Crystal record: CrTiNbN3 (P3m1)

The starting structure is that of TiN (Fm-3m), with 1/3 of the Ti replaced by Cr and 1/3 of the Ti replaced by Nb in one ordered arrangement.

How was it computed?
We optimised the atoms and lattice with plane-wave PBE in VASP, keeping the symmetry. For comparison we relaxed it with the machine-learned potential PET-OMat-S.

Computing times, on virtual CPUs of a shared server
Method | k-points | One run
PBE (VASP) | 12×12×2 | 4.1 min on 8 CPUs
PET-OMat-S | n/a | under 1 s on 1 CPU
One run is the wall time to compute the 12-atom cell from scratch, at fixed geometry with those k-points, plus any analysis of its bands, orbitals and charges, which differs between methods.

A machine-learned potential finds that this structure, once disturbed, distorts and gains at least 13 meV per atom. The density of states is a broadened average over interpolated bands, and can be 20% or more from the value at the Fermi level itself. The spins were started parallel, and another order may lie lower.

Where are the atoms?
The crystal is trigonal (P3m1). Its primitive cell in fractional coordinates:
a, b, c = 3.03, 3.03, 14.695 Å; α, β, γ = 90°, 90°, 120°
N 0.6667 0.3333 0.085
N 0 0 0.2665
N 0.3333 0.6667 0.4207
N 0.6667 0.3333 0.5851
N 0 0 0.7399
N 0.3333 0.6667 0.9024
Ti 0 0 0.5039
Ti 0.6667 0.3333 0.8228
Cr 0.6667 0.3333 0.3458
Cr 0.3333 0.6667 0.6596
Nb 0 0 0.9928
Nb 0.3333 0.6667 0.1754

What does the calculation predict?
Property | PBE | PET-OMat-S
Formation energy (eV/atom) | −1.056 | −1.046
Spin moment per atom (μB) | 0.37 | n/a
Volume per atom (Å³) | 9.74 | 9.78
Bulk modulus (GPa) | n/a | 262
Density of states within 0.4 eV of E_F (states/eV per atom) | 0.42 | n/a

It has no band gap in PBE, and the states at the Fermi level are mainly Nb d, Ti d and Cr d. In Quantum ESPRESSO, PBE converged to another spin state.

What is known of its stability?
At 0 K, PET-OMat-S finds it unstable, with imaginary vibration in a supercell of 48 atoms (down to 188i cm⁻¹).